Relaxed structures: NbIrGe

One point defect at a time was put into NbIrGe: Ge vacancy; Ir-on-Ge antisite. The perfect cell has 48 atoms. Its lattice was held, and the atoms relaxed.

NbIrGe (F-43m), relaxed in GAM (VASP):
{"group": "F-43m", "cell": {"a": 6.012}, "sites": [["Ge", "4b", 0, 0, 0.5], ["Ir", "4d", 0.25, 0.25, 0.75], ["Nb", "4a", 0, 0, 0]]}

NbIrGe (F-43m), relaxed in r2SCAN+D3(BJ) (our DFT code):
{"group": "F-43m", "cell": {"a": 5.964}, "sites": [["Ge", "4b", 0, 0, 0.5], ["Ir", "4d", 0.25, 0.25, 0.75], ["Nb", "4a", 0, 0, 0]]}

A neutral Ge vacancy in NbIrGe (F-43m), 48-atom cell, spin-polarized, relaxed in r2SCAN (our DFT code):
{"group": "I-43m", "cell": {"a": 11.973}, "sites": [["Ge", "6b", 0, 0, 0.5], ["Ge", "24g", 0.0027, 0.2495, 0.2495], ["Ir", "8c", 0.1254, 0.1254, 0.8746], ["Ir", "24g", 0.1243, 0.3745, 0.6255], ["Nb", "8c", 0.2477, 0.2477, 0.7523], ["Nb", "12d", 0, 0.25, 0.5], ["Nb", "12e", 0, 0, 0.25]]}

A neutral Ge vacancy in NbIrGe (F-43m), 48-atom cell, spin-polarized, relaxed in PBEsol (our DFT code):
{"group": "I-43m", "cell": {"a": 11.916}, "sites": [["Ge", "6b", 0, 0, 0.5], ["Ge", "24g", 0.0027, 0.2493, 0.2493], ["Ir", "8c", 0.1248, 0.1248, 0.8752], ["Ir", "24g", 0.1242, 0.3744, 0.6256], ["Nb", "8c", 0.2475, 0.2475, 0.7525], ["Nb", "12d", 0, 0.25, 0.5], ["Nb", "12e", 0, 0, 0.2504]]}

A neutral Ge vacancy in NbIrGe (F-43m), 48-atom cell, spin-polarized, relaxed in GAM (VASP):
{"group": "I-43m", "cell": {"a": 12.025}, "sites": [["Ge", "6b", 0, 0, 0.5], ["Ge", "24g", 0.0035, 0.249, 0.249], ["Ir", "8c", 0.124, 0.124, 0.876], ["Ir", "24g", 0.1235, 0.3739, 0.6261], ["Nb", "8c", 0.2466, 0.2466, 0.7534], ["Nb", "12d", 0, 0.25, 0.5], ["Nb", "12e", 0, 0, 0.2535]]}

A neutral Ge vacancy in NbIrGe (F-43m), 48-atom cell, spin-polarized, relaxed in r2SCAN+D3(BJ) (our DFT code):
{"group": "I-43m", "cell": {"a": 11.928}, "sites": [["Ge", "6b", 0, 0, 0.5], ["Ge", "24g", 0.0027, 0.2494, 0.2494], ["Ir", "8c", 0.1251, 0.1251, 0.8749], ["Ir", "24g", 0.1243, 0.3745, 0.6255], ["Nb", "8c", 0.2476, 0.2476, 0.7524], ["Nb", "12d", 0, 0.25, 0.5], ["Nb", "12e", 0, 0, 0.25]]}

A neutral Ir-on-Ge antisite in NbIrGe (F-43m), 48-atom cell, spin-polarized, relaxed in r2SCAN (our DFT code):
{"group": "I-43m", "cell": {"a": 11.973}, "sites": [["Ge", "6b", 0, 0, 0.5], ["Ge", "24g", 0.0002, 0.2506, 0.7494], ["Ir", "2a", 0, 0, 0], ["Ir", "8c", 0.1282, 0.1282, 0.8718], ["Ir", "24g", 0.1243, 0.1243, 0.3749], ["Nb", "8c", 0.2492, 0.2492, 0.2492], ["Nb", "12d", 0, 0.25, 0.5], ["Nb", "12e", 0, 0, 0.2496]]}

A neutral Ir-on-Ge antisite in NbIrGe (F-43m), 48-atom cell, spin-polarized, relaxed in PBEsol (our DFT code):
{"group": "I-43m", "cell": {"a": 11.916}, "sites": [["Ge", "6b", 0, 0, 0.5], ["Ge", "24g", 0.0003, 0.2507, 0.7493], ["Ir", "2a", 0, 0, 0], ["Ir", "8c", 0.1282, 0.1282, 0.8718], ["Ir", "24g", 0.1242, 0.1242, 0.3749], ["Nb", "8c", 0.2491, 0.2491, 0.2491], ["Nb", "12d", 0, 0.25, 0.5], ["Nb", "12e", 0, 0, 0.2492]]}

A neutral Ir-on-Ge antisite in NbIrGe (F-43m), 48-atom cell, spin-polarized, relaxed in GAM (VASP):
{"group": "I-43m", "cell": {"a": 12.025}, "sites": [["Ge", "6b", 0, 0, 0.5], ["Ge", "24g", 0.0001, 0.2507, 0.2507], ["Ir", "2a", 0, 0, 0], ["Ir", "8c", 0.1287, 0.1287, 0.8713], ["Ir", "24g", 0.1243, 0.1243, 0.375], ["Nb", "8c", 0.2491, 0.2491, 0.2491], ["Nb", "12d", 0, 0.25, 0.5], ["Nb", "12e", 0, 0, 0.2498]]}

A neutral Ir-on-Ge antisite in NbIrGe (F-43m), 48-atom cell, spin-polarized, relaxed in r2SCAN+D3(BJ) (our DFT code):
{"group": "I-43m", "cell": {"a": 11.928}, "sites": [["Ge", "6b", 0, 0, 0.5], ["Ge", "24g", 0.0002, 0.2507, 0.7493], ["Ir", "2a", 0, 0, 0], ["Ir", "8c", 0.1282, 0.1282, 0.8718], ["Ir", "24g", 0.1243, 0.1243, 0.3749], ["Nb", "8c", 0.2491, 0.2491, 0.2491], ["Nb", "12d", 0, 0.25, 0.5], ["Nb", "12e", 0, 0, 0.2495]]}
